Relaxed structures from a DFT study of interstitial Pd in HfO2 (P42/nmc)

They can include metastable forms and reference structures, such as a clean host or a free molecule. Learned potentials proposed many of the starting structures, and made any amorphous part.

A periodic cell (Hf20O40Pd, charge +2), relaxed in r2SCAN:
61
Lattice="3.5764 7.1528 -5.2019 3.5764 7.1528 5.2019 7.1528 -3.5764 -5.2019" pbc="T T T"
O 9.873 2.74 -8.073
O 8.098 4.552 -7.526
Hf 6.295 4.472 -6.5
Hf 9.916 4.456 -6.547
O 6.041 6.273 -5.598
O 9.891 2.7 -5.494
O 13.383 9.76 -5.512
O 6.211 2.688 -5.402
O 9.77 6.239 -5.437
O 8.04 1.002 -5.059
O 4.402 4.383 -5.023
O 8.027 4.417 -5.005
O 11.514 8.07 -4.985
O 7.814 8.02 -4.622
Hf 7.951 -0.75 -4.074
Hf 4.377 6.131 -4.06
Hf 8.083 2.685 -3.901
Hf 8.209 6.07 -3.925
Hf 11.673 6.311 -3.885
Hf 11.719 9.8 -3.935
Hf 4.57 2.72 -3.836
Hf 8.245 9.931 -3.833
Pd 6.196 8.02 -3.391
O 6.277 6.045 -3.106
O 6.248 10.021 -3.144
O 2.73 2.621 -2.934
O 9.853 2.626 -2.889
O 6.328 -0.922 -2.831
O 6.328 2.681 -2.806
O 9.847 6.362 -2.819
O 9.989 9.881 -2.823
O 8.066 0.892 -2.442
O 4.487 4.433 -2.388
O 8.093 4.485 -2.368
O 11.721 8.05 -2.433
O 8.105 11.577 -2.393
O 4.667 7.996 -2.152
O 4.545 0.865 -2.112
O 8.085 8.395 -1.971
Hf 2.677 0.885 -1.42
Hf 6.295 11.621 -1.405
Hf 6.389 0.853 -1.32
Hf 6.274 4.39 -1.32
Hf 2.73 4.451 -1.302
Hf 9.966 8.129 -1.347
Hf 9.855 4.516 -1.231
Hf 6.364 8.057 -0.84
O 2.397 2.639 -0.438
O 6.242 6.135 -0.285
O 6.085 9.934 -0.297
O 6.136 2.639 -0.229
O 9.745 6.387 -0.249
O 4.391 4.425 0.216
O 8.068 4.422 0.247
O 0.523 0.904 0.376
O 4.497 8.05 0.37
O 7.843 8.036 0.587
Hf 4.457 6.223 1.28
Hf 8.087 6.157 1.376
O 6.258 6.265 2.282
O 4.418 8.06 2.897

A periodic cell (Hf20O40Pd, charge +2, atomic moments summing to 1.9 μB), relaxed in r2SCAN:
61
Lattice="3.5764 7.1528 -5.2019 3.5764 7.1528 5.2019 7.1528 -3.5764 -5.2019" pbc="T T T"
O 9.842 2.722 -8.074
O 8.031 4.463 -7.582
Hf 9.842 4.457 -6.561
Hf 6.27 4.471 -6.494
O 6.15 6.262 -5.566
O 6.181 2.672 -5.504
O 9.853 2.72 -5.475
O 9.812 6.232 -5.461
O 13.461 9.799 -5.486
O 8.005 0.999 -5.05
O 4.425 4.381 -5.047
O 8.034 4.436 -5.023
O 11.543 8.096 -4.981
O 7.976 8.035 -4.803
Hf 7.948 -0.694 -4.001
Hf 4.383 6.072 -4.004
Hf 8.161 9.992 -3.995
Hf 4.535 2.675 -3.866
Hf 8.094 2.707 -3.921
Hf 8.185 6.111 -3.939
Hf 11.656 6.345 -3.898
Hf 11.652 9.829 -3.912
Pd 6.225 8.047 -3.489
O 6.274 5.946 -3.058
O 6.267 10.144 -3.077
O 6.281 -0.96 -2.851
O 2.695 2.58 -2.941
O 9.841 2.598 -2.881
O 6.315 2.772 -2.898
O 9.859 6.335 -2.855
O 9.852 9.757 -2.9
O 8.002 0.906 -2.407
O 4.425 4.432 -2.414
O 8.145 4.468 -2.379
O 11.671 8.044 -2.395
O 8.133 11.639 -2.424
O 4.56 0.947 -2.253
O 7.915 8.045 -2.156
O 4.608 7.983 -2.104
Hf 2.716 0.902 -1.413
Hf 6.273 4.445 -1.413
Hf 9.86 8.081 -1.375
Hf 6.299 11.634 -1.413
Hf 6.325 0.878 -1.281
Hf 2.696 4.504 -1.3
Hf 9.843 4.48 -1.243
Hf 6.263 8.029 -0.858
O 2.587 2.691 -0.384
O 6.169 2.704 -0.307
O 9.85 6.308 -0.265
O 6.146 9.926 -0.295
O 6.291 6.137 -0.241
O 8.107 4.425 0.227
O 4.429 4.523 0.165
O 7.977 8.024 0.411
O 4.531 8.055 0.43
O 0.82 0.907 0.479
Hf 4.479 6.247 1.338
Hf 8.066 6.17 1.313
O 6.301 6.343 2.295
O 4.432 7.999 2.976

A periodic cell (Hf20O40Pd, charge +4), relaxed in r2SCAN:
61
Lattice="3.5764 7.1528 -5.2019 3.5764 7.1528 5.2019 7.1528 -3.5764 -5.2019" pbc="T T T"
O 9.857 2.758 -8.091
O 8.02 4.447 -7.654
Hf 9.828 4.458 -6.577
Hf 6.24 4.434 -6.543
O 6.291 6.189 -5.575
O 6.196 2.665 -5.489
O 9.895 2.701 -5.486
O 9.768 6.295 -5.497
O 13.586 9.872 -5.498
O 7.988 0.995 -5.145
O 4.457 4.365 -5.075
O 8.106 4.375 -5.144
O 11.601 8.159 -5.077
O 4.77 8.036 -4.593
O 7.744 8.056 -4.597
Hf 7.953 -0.672 -4.071
Hf 8.15 6.04 -4.065
Hf 8.054 2.683 -3.989
Hf 4.381 6.031 -4.021
Hf 11.639 6.423 -3.895
Hf 11.623 9.833 -3.89
Hf 4.534 2.675 -3.828
Pd 6.259 8.04 -3.267
O 6.271 6.078 -3.082
O 6.252 10.002 -3.076
O 6.318 -1.007 -2.886
O 2.679 2.593 -2.92
O 6.326 2.683 -2.865
O 9.779 2.683 -2.862
O 9.787 6.373 -2.89
O 9.809 9.751 -2.89
O 8.076 0.865 -2.521
O 4.467 4.45 -2.459
O 8.031 4.501 -2.517
O 11.654 8.07 -2.453
O 8.057 11.642 -2.463
O 4.541 0.938 -2.141
O 4.728 7.96 -2.015
O 7.793 8.101 -2.017
Hf 6.385 0.893 -1.398
Hf 6.248 4.417 -1.352
Hf 9.72 4.472 -1.395
Hf 9.846 8.058 -1.375
Hf 2.687 0.895 -1.348
Hf 2.705 4.51 -1.345
Hf 6.279 11.678 -1.349
Hf 6.261 8.047 -0.627
O 2.643 2.755 -0.371
O 6.086 2.648 -0.299
O 9.905 6.222 -0.294
O 6.36 6.116 -0.215
O 6.154 9.976 -0.223
O 8.071 4.359 0.127
O 4.48 4.576 0.127
O 8.05 7.997 0.49
O 4.47 8.096 0.491
Hf 4.561 2.907 1.176
Hf 8.043 6.094 1.306
Hf 4.419 6.266 1.372
O 6.271 6.35 2.284
O 4.41 8.01 3.063

A periodic cell (Hf20O40Pd), relaxed in r2SCAN:
61
Lattice="3.5764 7.1528 -5.2019 3.5764 7.1528 5.2019 7.1528 -3.5764 -5.2019" pbc="T T T"
O 9.554 2.543 -7.958
O 7.983 4.493 -7.676
Hf 6.303 4.383 -6.488
Hf 9.716 4.378 -6.542
Hf 9.916 7.905 -6.308
O 6.729 6.23 -5.8
O 6.097 2.59 -5.57
O 10.011 2.683 -5.437
O 9.855 6.053 -5.373
O 13.25 9.747 -5.425
O 4.542 4.579 -5.079
O 8.051 4.268 -5.033
O 8.34 8.021 -4.902
O 8.268 0.951 -4.803
O 11.387 7.993 -4.73
O 7.379 -2.663 -4.566
Pd 5.894 7.866 -4.232
Hf 11.512 9.936 -4.074
Hf 4.509 2.711 -3.99
Hf 8.051 6.101 -4.001
Hf 8.021 9.804 -3.943
Hf 7.955 -0.765 -3.833
Hf 4.164 6.116 -3.761
Hf 8.169 2.684 -3.748
Hf 11.577 6.251 -3.707
O 6.209 5.849 -3.186
O 6.282 2.914 -3.054
O 2.745 2.604 -2.927
O 9.828 9.701 -2.923
O 6.244 10.013 -2.86
O 9.998 2.699 -2.818
O 9.724 6.222 -2.78
O 6.287 -0.909 -2.69
O 8.203 11.649 -2.466
O 4.709 0.998 -2.427
O 8.127 4.402 -2.359
O 4.328 4.46 -2.395
O 7.847 7.995 -2.368
O 8.052 0.988 -2.238
O 11.561 7.736 -2.104
O 4.429 7.798 -2.129
Hf 2.871 0.896 -1.574
Hf 6.228 4.457 -1.493
Hf 9.656 8.023 -1.438
Hf 6.429 11.677 -1.416
Hf 2.613 4.426 -1.217
Hf 9.831 4.546 -1.177
Hf 6.172 8.15 -1.114
O 6.111 6.221 -0.484
O 6.391 2.718 -0.403
O 2.813 2.585 -0.314
O 6.284 10.004 -0.275
O 9.819 6.452 -0.147
O 4.506 4.373 0.181
O 8.049 4.603 0.194
O 7.874 8.044 0.239
O 4.679 8.088 0.48
Hf 4.556 6.169 1.143
Hf 8.152 6.313 1.318
O 6.306 6.502 2.123
O 4.485 8.23 3.173

A periodic cell (Hf20O40Pd, charge -1, atomic moments summing to 0.9 μB), relaxed in r2SCAN:
61
Lattice="3.5764 7.1528 -5.2019 3.5764 7.1528 5.2019 7.1528 -3.5764 -5.2019" pbc="T T T"
O 9.53 2.53 -7.941
O 7.976 4.481 -7.681
Hf 6.301 4.397 -6.484
Hf 9.695 4.376 -6.533
Hf 9.938 7.873 -6.296
O 6.796 6.243 -5.817
O 6.081 2.597 -5.585
O 10.055 2.686 -5.441
O 13.214 9.745 -5.441
O 9.902 6.014 -5.328
O 4.567 4.625 -5.078
O 8.05 4.268 -5.029
O 8.492 8.009 -4.861
O 8.323 0.94 -4.784
O 11.443 7.958 -4.721
O 7.185 -2.681 -4.484
Pd 5.774 7.907 -4.4
Hf 11.497 9.93 -4.09
Hf 4.492 2.719 -4.005
Hf 7.976 6.176 -3.992
Hf 7.957 9.741 -3.945
Hf 7.925 -0.783 -3.801
Hf 8.166 2.694 -3.728
Hf 4.168 6.121 -3.732
Hf 11.494 6.224 -3.681
O 6.274 2.934 -3.086
O 6.187 5.819 -3.136
O 2.709 2.57 -2.997
O 9.822 9.679 -2.939
O 6.227 10.054 -2.858
O 10.013 2.706 -2.828
O 9.662 6.228 -2.742
O 6.265 -0.92 -2.63
O 8.211 11.663 -2.458
O 4.727 1.01 -2.432
O 4.304 4.436 -2.4
O 7.831 8.001 -2.373
O 8.114 4.363 -2.334
O 8.053 0.991 -2.24
O 11.542 7.702 -2.077
O 4.42 7.83 -2.123
Hf 2.849 0.928 -1.625
Hf 6.203 4.44 -1.477
Hf 9.63 8.026 -1.433
Hf 6.438 11.691 -1.422
Hf 2.593 4.453 -1.227
Hf 9.789 4.546 -1.152
Hf 6.164 8.149 -1.125
O 6.49 2.681 -0.46
O 6.095 6.234 -0.501
O 3.019 2.643 -0.429
O 6.409 10.001 -0.327
O 9.836 6.476 -0.113
O 4.624 4.359 0.206
O 8.001 4.627 0.199
O 7.888 8.025 0.23
O 4.736 8.095 0.5
Hf 4.577 6.151 1.129
Hf 8.167 6.32 1.335
O 6.313 6.498 2.126
O 4.446 8.259 3.194

A periodic cell (Hf20O40Pd, charge +1, atomic moments summing to 1 μB), relaxed in r2SCAN:
61
Lattice="3.5764 7.1528 -5.2019 3.5764 7.1528 5.2019 7.1528 -3.5764 -5.2019" pbc="T T T"
O 9.573 2.544 -7.964
O 8.012 4.489 -7.683
Hf 6.317 4.351 -6.49
Hf 9.754 4.377 -6.54
Hf 9.896 7.932 -6.303
O 6.777 6.209 -5.869
O 6.119 2.577 -5.511
O 10.009 2.664 -5.468
O 9.824 6.079 -5.387
O 13.259 9.775 -5.412
O 4.549 4.581 -5.073
O 8.069 4.243 -5.039
O 8.246 0.935 -4.8
O 8.307 8.029 -4.821
O 11.376 8.017 -4.733
O 7.583 -2.698 -4.646
Pd 6.11 7.873 -4.289
Hf 11.524 9.946 -4.055
Hf 4.509 2.714 -3.977
Hf 8.114 6.027 -4.013
Hf 8.072 9.836 -3.854
Hf 7.989 -0.785 -3.826
Hf 8.129 2.651 -3.751
Hf 4.155 6.118 -3.768
Hf 11.584 6.273 -3.724
O 6.192 5.981 -3.255
O 6.272 2.916 -3.003
O 2.74 2.628 -2.886
O 9.855 9.738 -2.857
O 9.951 2.686 -2.824
O 9.736 6.232 -2.78
O 6.242 10.033 -2.822
O 6.301 -0.908 -2.711
O 8.201 11.665 -2.452
O 4.693 1.001 -2.413
O 4.347 4.476 -2.39
O 8.099 4.457 -2.386
O 7.861 8.066 -2.312
O 8.03 1.001 -2.216
O 4.449 7.861 -2.197
O 11.559 7.748 -2.107
Hf 2.823 0.845 -1.665
Hf 6.223 4.447 -1.47
Hf 9.666 8.008 -1.391
Hf 6.416 11.683 -1.398
Hf 2.616 4.387 -1.214
Hf 9.827 4.535 -1.209
Hf 6.167 8.158 -1.098
O 6.034 6.216 -0.522
O 2.631 2.488 -0.256
O 6.338 2.736 -0.343
O 6.277 10.01 -0.23
O 9.834 6.391 -0.145
O 4.413 4.338 0.196
O 8.035 4.598 0.175
O 7.881 8.029 0.259
O 4.621 8.102 0.433
Hf 4.511 6.177 1.125
Hf 8.176 6.292 1.323
O 6.298 6.503 2.058
O 4.453 8.172 3.075

A periodic cell (Hf20O40Pd, charge +3, atomic moments summing to 1 μB), relaxed in r2SCAN:
61
Lattice="3.5764 7.1528 -5.2019 3.5764 7.1528 5.2019 7.1528 -3.5764 -5.2019" pbc="T T T"
O 9.824 2.724 -8.102
O 7.998 4.439 -7.655
Hf 9.784 4.431 -6.591
Hf 6.229 4.449 -6.54
O 6.308 6.22 -5.568
O 6.203 2.651 -5.501
O 9.892 2.707 -5.48
O 9.828 6.224 -5.492
O 13.563 9.862 -5.5
O 8.026 0.965 -5.086
O 4.481 4.394 -5.061
O 8.065 4.379 -5.116
O 11.583 8.133 -5.029
O 8.018 8.037 -4.754
O 4.736 8.055 -4.619
Hf 8.161 6.069 -4.066
Hf 7.921 -0.698 -3.999
Hf 8.039 2.683 -3.971
Hf 4.371 6.065 -3.999
Hf 4.51 2.677 -3.859
Hf 11.641 6.406 -3.879
Hf 11.595 9.846 -3.909
Pd 6.3 8.052 -3.323
O 6.277 6.07 -3.081
O 6.249 10.033 -3.072
O 6.26 -0.976 -2.881
O 2.681 2.654 -2.896
O 6.296 2.706 -2.885
O 9.779 2.661 -2.868
O 9.803 6.329 -2.879
O 9.8 9.758 -2.903
O 8.048 4.485 -2.493
O 8.022 0.865 -2.443
O 4.46 4.475 -2.448
O 11.633 8.062 -2.412
O 8.051 11.639 -2.446
O 4.524 0.931 -2.227
O 7.837 8.084 -2.067
O 4.588 7.97 -2.003
Hf 6.255 4.448 -1.388
Hf 9.732 4.483 -1.367
Hf 9.834 8.059 -1.373
Hf 6.265 11.673 -1.361
Hf 2.698 0.895 -1.345
Hf 6.311 0.881 -1.323
Hf 2.7 4.491 -1.336
Hf 6.214 8.05 -0.733
O 2.741 2.722 -0.362
O 6.168 2.703 -0.312
O 9.909 6.245 -0.284
O 6.341 6.136 -0.234
O 6.184 9.967 -0.23
O 8.098 4.4 0.147
O 4.478 4.564 0.131
O 8.008 8.01 0.444
O 4.569 8.081 0.555
Hf 4.554 2.867 1.145
Hf 8.014 6.135 1.301
Hf 4.424 6.239 1.36
O 6.258 6.301 2.303
O 4.423 8.011 3.086

A periodic cell (Hf20O40Pd, charge -2), relaxed in r2SCAN:
61
Lattice="3.5764 7.1528 -5.2019 3.5764 7.1528 5.2019 7.1528 -3.5764 -5.2019" pbc="T T T"
O 9.814 3.069 -8.306
O 7.909 4.686 -7.522
Hf 9.868 4.478 -6.675
Hf 6.31 4.348 -6.291
O 6.315 6.261 -5.561
O 9.877 6.152 -5.415
O 6.204 2.506 -5.346
O 8.359 4.122 -5.164
O 8.277 1.025 -4.931
O 11.376 8.123 -4.805
O 8.384 8.036 -4.627
Hf 8.163 5.901 -4.093
Hf 4.312 6.131 -4.131
Hf 11.601 9.999 -4.066
Hf 4.476 2.883 -3.975
O 6.351 4.429 -3.9
Hf 11.633 6.316 -3.855
Hf 8.045 -0.829 -3.849
Hf 8.153 9.833 -3.796
Hf 7.798 2.664 -3.743
Pd 6.317 7.299 -3.172
O 9.835 2.509 -3.133
O 6.311 10.25 -3.029
O 6.251 -0.887 -2.869
O 2.787 2.596 -2.807
O 9.657 6.405 -2.781
O 10.006 9.839 -2.789
O 5.985 2.448 -2.651
O 4.269 4.607 -2.584
O 8.281 11.691 -2.494
O 7.963 0.991 -2.286
O 8.126 4.37 -2.343
O 11.745 7.959 -2.336
O 4.601 8.564 -2.146
O 4.438 0.554 -1.967
O 8 8.616 -1.972
Hf 6.144 4.579 -1.666
Hf 6.357 11.703 -1.586
Hf 9.904 8.094 -1.46
Hf 2.538 0.863 -1.419
Hf 2.695 4.31 -1.177
Hf 6.234 0.948 -1.098
Hf 9.788 4.725 -1.138
Hf 6.229 8.113 -0.856
O 3.191 6.235 -0.667
O 9.754 2.718 -0.466
O 6.422 2.915 -0.278
O 6.232 6.11 -0.275
O 2.648 2.514 -0.215
O 9.929 6.528 -0.195
O 6.07 10.06 -0.186
O 7.903 11.614 -0.099
O 4.43 4.285 0.09
O 0.735 0.911 0.308
O 8.277 4.679 0.33
O 4.587 8.054 0.443
O 7.775 8.136 0.578
Hf 4.444 6.093 1.081
Hf 7.959 6.349 1.513
O 6.065 6.597 2.22
O 4.305 8.378 2.952

A periodic cell (Hf20O40Pd, charge +4), relaxed in HSE06:
61
Lattice="3.5764 7.1528 -5.2019 3.5764 7.1528 5.2019 7.1528 -3.5764 -5.2019" pbc="T T T"
O 9.863 2.761 -8.078
O 8.022 4.441 -7.668
Hf 9.84 4.455 -6.58
Hf 6.238 4.431 -6.545
O 6.288 6.182 -5.558
O 6.198 2.665 -5.466
O 9.895 2.699 -5.465
O 9.776 6.297 -5.483
O 13.578 9.874 -5.488
O 7.99 0.993 -5.166
O 8.105 4.375 -5.165
O 4.459 4.366 -5.095
O 11.606 8.155 -5.092
O 4.793 8.037 -4.586
O 7.725 8.056 -4.59
Hf 7.955 -0.673 -4.075
Hf 8.148 6.04 -4.071
Hf 8.053 2.683 -3.994
Hf 4.386 6.031 -4.028
Hf 11.636 6.421 -3.889
Hf 11.624 9.833 -3.892
Hf 4.535 2.678 -3.825
Pd 6.26 8.042 -3.274
O 6.272 6.106 -3.071
O 6.25 9.978 -3.068
O 6.321 -1.008 -2.87
O 2.679 2.597 -2.899
O 9.781 6.372 -2.872
O 9.807 9.751 -2.877
O 6.329 2.688 -2.845
O 9.775 2.678 -2.844
O 8.075 0.867 -2.541
O 4.47 4.453 -2.476
O 8.03 4.497 -2.538
O 11.652 8.076 -2.466
O 8.054 11.639 -2.478
O 4.543 0.934 -2.156
O 4.751 7.97 -2.042
O 7.771 8.1 -2.043
Hf 6.392 0.891 -1.406
Hf 9.711 4.473 -1.402
Hf 9.834 8.06 -1.377
Hf 2.685 0.894 -1.343
Hf 6.251 4.423 -1.35
Hf 2.707 4.511 -1.347
Hf 6.275 11.671 -1.347
Hf 6.261 8.047 -0.629
O 2.65 2.761 -0.355
O 6.095 2.643 -0.287
O 9.898 6.22 -0.279
O 6.354 6.118 -0.188
O 6.16 9.974 -0.194
O 8.066 4.362 0.111
O 4.48 4.574 0.106
O 8.055 8 0.475
O 4.465 8.093 0.476
Hf 4.556 2.909 1.171
Hf 8.045 6.096 1.312
Hf 4.417 6.262 1.376
O 6.27 6.346 2.306
O 4.405 8.012 3.048

A periodic cell (Hf20O40Pd, charge +3, net moment 1 μB), relaxed in HSE06:
61
Lattice="3.5764 7.1528 -5.2019 3.5764 7.1528 5.2019 7.1528 -3.5764 -5.2019" pbc="T T T"
O 9.825 2.725 -8.088
O 8.001 4.436 -7.668
Hf 9.796 4.429 -6.596
Hf 6.227 4.446 -6.541
O 6.312 6.212 -5.556
O 6.206 2.652 -5.478
O 9.893 2.706 -5.459
O 9.836 6.224 -5.477
O 13.555 9.862 -5.488
O 8.027 0.962 -5.103
O 4.481 4.396 -5.079
O 8.068 4.378 -5.135
O 11.586 8.129 -5.043
O 8.009 8.039 -4.763
O 4.753 8.055 -4.619
Hf 8.157 6.07 -4.072
Hf 7.924 -0.7 -3.999
Hf 8.037 2.681 -3.973
Hf 4.374 6.066 -4.001
Hf 4.511 2.68 -3.854
Hf 11.636 6.404 -3.873
Hf 11.594 9.846 -3.911
Pd 6.299 8.051 -3.332
O 6.278 6.093 -3.073
O 6.248 10.008 -3.062
O 6.264 -0.981 -2.863
O 2.679 2.651 -2.876
O 6.298 2.711 -2.862
O 9.797 6.334 -2.863
O 9.799 9.757 -2.887
O 9.775 2.656 -2.849
O 8.019 0.866 -2.458
O 4.461 4.475 -2.462
O 8.05 4.485 -2.513
O 8.048 11.635 -2.462
O 11.629 8.067 -2.425
O 4.525 0.928 -2.246
O 7.82 8.082 -2.098
O 4.604 7.971 -2.03
Hf 6.258 4.456 -1.388
Hf 9.726 4.483 -1.374
Hf 9.821 8.06 -1.374
Hf 6.261 11.666 -1.361
Hf 2.698 0.894 -1.341
Hf 6.312 0.882 -1.323
Hf 2.699 4.493 -1.336
Hf 6.215 8.052 -0.734
O 2.744 2.729 -0.348
O 6.176 2.705 -0.297
O 9.901 6.242 -0.269
O 6.342 6.14 -0.21
O 6.188 9.966 -0.202
O 8.094 4.404 0.133
O 4.482 4.566 0.113
O 8.016 8.015 0.425
O 4.561 8.078 0.54
Hf 4.55 2.869 1.142
Hf 8.018 6.139 1.306
Hf 4.42 6.238 1.366
O 6.259 6.305 2.32
O 4.42 8.012 3.069

A periodic cell (Hf20O40Pd, charge +2), relaxed in HSE06:
61
Lattice="3.5764 7.1528 -5.2019 3.5764 7.1528 5.2019 7.1528 -3.5764 -5.2019" pbc="T T T"
O 9.871 2.74 -8.058
O 8.098 4.545 -7.541
Hf 9.923 4.454 -6.553
Hf 6.294 4.468 -6.499
O 6.047 6.268 -5.583
O 9.892 2.699 -5.474
O 13.382 9.753 -5.496
O 6.213 2.685 -5.383
O 9.778 6.239 -5.424
O 8.044 1.003 -5.073
O 4.407 4.38 -5.04
O 8.031 4.421 -5.024
O 11.516 8.069 -4.998
O 7.805 8.02 -4.625
Hf 7.951 -0.748 -4.076
Hf 4.376 6.127 -4.06
Hf 8.082 2.689 -3.9
Hf 8.204 6.072 -3.928
Hf 11.668 6.309 -3.88
Hf 11.714 9.801 -3.936
Hf 4.57 2.72 -3.832
Hf 8.243 9.928 -3.832
Pd 6.202 8.023 -3.398
O 6.278 6.067 -3.09
O 6.247 10.005 -3.131
O 2.73 2.619 -2.915
O 9.852 2.627 -2.868
O 6.33 -0.926 -2.814
O 6.327 2.685 -2.789
O 9.838 6.364 -2.804
O 9.986 9.878 -2.808
O 8.062 0.894 -2.461
O 4.486 4.44 -2.407
O 8.09 4.482 -2.388
O 11.715 8.049 -2.447
O 8.104 11.583 -2.407
O 4.677 7.997 -2.185
O 4.543 0.865 -2.13
O 8.08 8.393 -1.986
Hf 2.673 0.883 -1.417
Hf 6.293 11.615 -1.408
Hf 6.391 0.855 -1.325
Hf 6.273 4.399 -1.32
Hf 2.728 4.452 -1.303
Hf 9.957 8.125 -1.35
Hf 9.85 4.511 -1.231
Hf 6.359 8.058 -0.843
O 2.403 2.642 -0.424
O 6.241 6.138 -0.259
O 6.09 9.934 -0.273
O 6.145 2.641 -0.217
O 9.745 6.385 -0.233
O 4.393 4.425 0.199
O 8.068 4.425 0.229
O 0.536 0.901 0.366
O 4.496 8.047 0.352
O 7.853 8.038 0.574
Hf 4.456 6.221 1.284
Hf 8.089 6.158 1.381
O 6.258 6.274 2.3
O 4.415 8.064 2.879

A periodic cell (Hf20O40Pd, charge +1, net moment 1 μB), relaxed in HSE06:
61
Lattice="3.5764 7.1528 -5.2019 3.5764 7.1528 5.2019 7.1528 -3.5764 -5.2019" pbc="T T T"
O 9.58 2.554 -7.946
O 8.013 4.499 -7.694
Hf 6.315 4.354 -6.489
Hf 9.757 4.38 -6.536
Hf 9.89 7.934 -6.304
O 6.761 6.213 -5.849
O 6.127 2.582 -5.491
O 10 2.664 -5.454
O 9.825 6.081 -5.371
O 13.26 9.772 -5.4
O 4.552 4.586 -5.085
O 8.062 4.245 -5.05
O 8.237 0.93 -4.815
O 8.297 8.03 -4.833
O 11.381 8.02 -4.75
Pd 6.12 7.878 -4.267
Hf 11.528 9.949 -4.054
Hf 4.509 2.714 -3.978
Hf 8.109 6.03 -4.01
Hf 8.078 9.839 -3.857
Hf 7.986 -0.787 -3.822
Hf 8.123 2.649 -3.751
Hf 4.155 6.123 -3.766
Hf 11.582 6.274 -3.729
O 6.189 5.991 -3.234
O 6.269 2.903 -2.982
O 2.739 2.626 -2.877
O 9.946 2.68 -2.811
O 9.733 6.237 -2.765
O 9.86 9.738 -2.842
O 6.243 10.027 -2.815
O 6.299 -0.913 -2.697
O 8.198 11.658 -2.468
O 4.686 0.993 -2.434
O 8.102 4.449 -2.402
O 4.344 4.469 -2.404
O 7.873 8.073 -2.325
O 8.028 0.995 -2.234
O 4.447 7.865 -2.211
O 11.56 7.756 -2.126
Hf 2.824 0.848 -1.664
Hf 6.225 4.455 -1.472
Hf 9.671 8.012 -1.39
Hf 6.414 11.678 -1.401
Hf 2.615 4.383 -1.212
Hf 9.836 4.532 -1.214
Hf 6.17 8.161 -1.105
O 6.042 6.22 -0.503
O 6.329 2.741 -0.324
O 2.626 2.483 -0.237
O 6.273 10.007 -0.214
O 9.844 6.393 -0.131
O 4.412 4.339 0.178
O 8.039 4.596 0.156
O 7.884 8.026 0.244
O 4.611 8.099 0.413
O 0.452 0.875 0.537
Hf 4.508 6.174 1.127
Hf 8.178 6.289 1.322
O 6.3 6.496 2.07
O 4.457 8.166 3.047

A periodic cell (Hf20O40Pd), relaxed in HSE06:
61
Lattice="3.5764 7.1528 -5.2019 3.5764 7.1528 5.2019 7.1528 -3.5764 -5.2019" pbc="T T T"
O 9.56 2.553 -7.94
O 7.986 4.498 -7.689
Hf 6.3 4.386 -6.491
Hf 9.717 4.381 -6.539
Hf 9.913 7.903 -6.308
O 6.721 6.234 -5.782
O 6.102 2.596 -5.554
O 10.005 2.685 -5.422
O 9.852 6.053 -5.355
O 13.251 9.743 -5.411
O 4.548 4.59 -5.09
O 8.044 4.269 -5.045
O 8.33 8.024 -4.918
O 8.258 0.945 -4.814
O 11.396 7.994 -4.747
O 7.393 -2.665 -4.573
Pd 5.908 7.866 -4.239
Hf 11.515 9.937 -4.072
Hf 4.511 2.714 -3.991
Hf 8.045 6.106 -3.995
Hf 8.017 9.804 -3.942
Hf 7.954 -0.768 -3.827
Hf 4.163 6.118 -3.755
Hf 8.165 2.683 -3.746
Hf 11.573 6.251 -3.709
O 6.202 5.856 -3.166
O 6.281 2.906 -3.034
O 2.744 2.605 -2.919
O 9.83 9.702 -2.909
O 9.993 2.696 -2.805
O 9.722 6.225 -2.766
O 6.24 10.004 -2.845
O 6.287 -0.916 -2.679
O 4.707 0.991 -2.451
O 8.197 11.639 -2.481
O 8.128 4.402 -2.375
O 4.322 4.454 -2.407
O 7.855 7.997 -2.382
O 8.05 0.988 -2.255
O 11.561 7.747 -2.121
O 4.432 7.8 -2.146
Hf 2.875 0.901 -1.58
Hf 6.227 4.462 -1.492
Hf 9.657 8.028 -1.436
Hf 6.427 11.673 -1.416
Hf 2.61 4.427 -1.215
Hf 9.838 4.543 -1.184
Hf 6.176 8.152 -1.119
O 6.121 6.226 -0.463
O 6.383 2.716 -0.385
O 2.799 2.585 -0.299
O 6.29 10.002 -0.258
O 9.829 6.455 -0.135
O 4.505 4.374 0.166
O 8.051 4.598 0.173
O 7.879 8.043 0.224
O 4.677 8.086 0.464
Hf 4.554 6.165 1.145
Hf 8.153 6.308 1.312
O 6.307 6.495 2.138
O 4.491 8.222 3.151

A periodic cell (Hf20O40Pd, charge -1, net moment 1 μB), relaxed in HSE06:
61
Lattice="3.5764 7.1528 -5.2019 3.5764 7.1528 5.2019 7.1528 -3.5764 -5.2019" pbc="T T T"
O 9.537 2.538 -7.926
O 9.84 6.228 -7.823
O 7.977 4.485 -7.698
Hf 6.299 4.398 -6.489
Hf 9.691 4.378 -6.533
Hf 9.936 7.87 -6.295
O 6.793 6.244 -5.808
O 6.094 2.603 -5.566
O 10.048 2.688 -5.43
O 13.216 9.739 -5.43
O 9.895 6.012 -5.312
O 4.572 4.635 -5.089
O 8.044 4.266 -5.04
O 8.48 8.009 -4.867
O 8.315 0.93 -4.795
O 11.451 7.958 -4.738
O 7.189 -2.681 -4.48
Pd 5.786 7.902 -4.396
Hf 11.499 9.931 -4.091
Hf 4.495 2.722 -4.004
Hf 7.974 6.177 -3.986
Hf 7.95 9.741 -3.942
Hf 7.925 -0.788 -3.794
Hf 8.161 2.691 -3.729
Hf 4.165 6.124 -3.728
Hf 11.491 6.226 -3.681
O 6.274 2.927 -3.066
O 6.181 5.831 -3.124
O 2.709 2.578 -2.987
O 9.823 9.682 -2.925
O 10.007 2.701 -2.818
O 6.224 10.048 -2.843
O 9.663 6.232 -2.728
O 4.726 1.004 -2.455
O 8.206 11.656 -2.475
O 4.3 4.432 -2.411
O 7.84 8.001 -2.382
O 8.051 0.991 -2.256
O 8.118 4.366 -2.349
O 11.542 7.717 -2.096
O 4.42 7.83 -2.132
Hf 2.855 0.929 -1.631
Hf 6.206 4.445 -1.475
Hf 9.634 8.033 -1.433
Hf 6.438 11.687 -1.424
Hf 2.591 4.452 -1.226
Hf 9.798 4.542 -1.155
Hf 6.168 8.152 -1.128
O 6.108 6.24 -0.482
O 3.008 2.641 -0.422
O 6.478 2.681 -0.443
O 6.409 10 -0.311
O 9.844 6.482 -0.104
O 4.616 4.361 0.19
O 8.002 4.623 0.177
O 7.893 8.026 0.217
O 4.735 8.095 0.49
Hf 4.574 6.146 1.13
Hf 8.167 6.314 1.327
O 6.314 6.492 2.137
O 4.453 8.251 3.18
